Crystal record: MnFe5CoNi (Immm)

The starting structure is that of Fe5Co3 (Im-3m), with 1/3 of the Co replaced by Ni and 1/3 of the Co replaced by Mn in one ordered arrangement.

The geometry is from PBEsol (VASP, 500 eV cutoff) under symmetry constraints. Single-point runs followed with r2SCAN (VASP) and r2SCAN-L (VASP).

Computing times, on virtual CPUs of a shared Intel Xeon server
Method | k-points | One run
PBEsol (VASP) | 9×9×9 | not given
r2SCAN (VASP) | 9×9×9 | not given
r2SCAN-L (VASP) | 9×9×9 | not given
PBEsol+DMFT (w2dynamics) | 10×10×10 | 17 min on 16 CPUs
One run is the wall time to compute the 8-atom cell from scratch, at fixed geometry with those k-points, plus any analysis of its bands, orbitals and charges, which differs between methods. DMFT's k-points and times are for primitive cells, which can have fewer atoms, and one run covers its bands and all the iterations of its loop.

The formation energy's elemental references include antiferromagnetic fcc Mn. r2SCAN-L is an orbital-free form of r2SCAN, which takes the density's Laplacian in place of the kinetic energy density. The density of states is a broadened average over interpolated bands, and can be 20% or more from the value at the Fermi level itself. Bulk MnFe5CoNi was computed with parallel spins. At its relaxed geometry under PBEsol, one antiparallel start ends about 185 meV per magnetic atom higher, and no other order was tried.

Orthorhombic, Immm (No. 71), with a = 5.550 Å, b = 5.622 Å, c = 5.624 Å
Mn 2b (1/2, 0, 0)
Fe 2a (0, 0, 0), 8k (1/4, 1/4, 1/4)
Co 2c (0, 0, 1/2)
Ni 2d (0, 1/2, 0)

Property | Method and value
Formation energy (eV/atom) | PBEsol gives 0.069
Spin moment per atom (μB) | PBEsol gives 2.03, r2SCAN gives 2.38, r2SCAN-L gives 2.14
Volume per atom (Å³) | PBEsol gives 10.97
Density of states at E_F (states/eV per atom) | PBEsol gives 1.16, r2SCAN gives 0.57, r2SCAN-L gives 0.86

It has no band gap in PBEsol. The machine-learned potential SevenNet-0 has no result, as it relaxes the parent to another structure. Dynamical mean-field theory (PBEsol+DMFT in w2dynamics; U = 7.3 eV and J = 0.88 eV on Co d; U = 6.6 eV and J = 0.82 eV on Fe d; U = 6 eV and J = 0.76 eV on Mn d; U = 8.5 eV and J = 0.93 eV on Ni d) describes the paramagnet at 600 K. Such results depend on U and J. The paramagnet is a bad metal, in which d electrons of Mn and Fe scatter too strongly to form quasiparticles, so it has no mass enhancement. It has unscreened d moments of up to 2.2 μB.

In PBEsol it is unstable against its elements.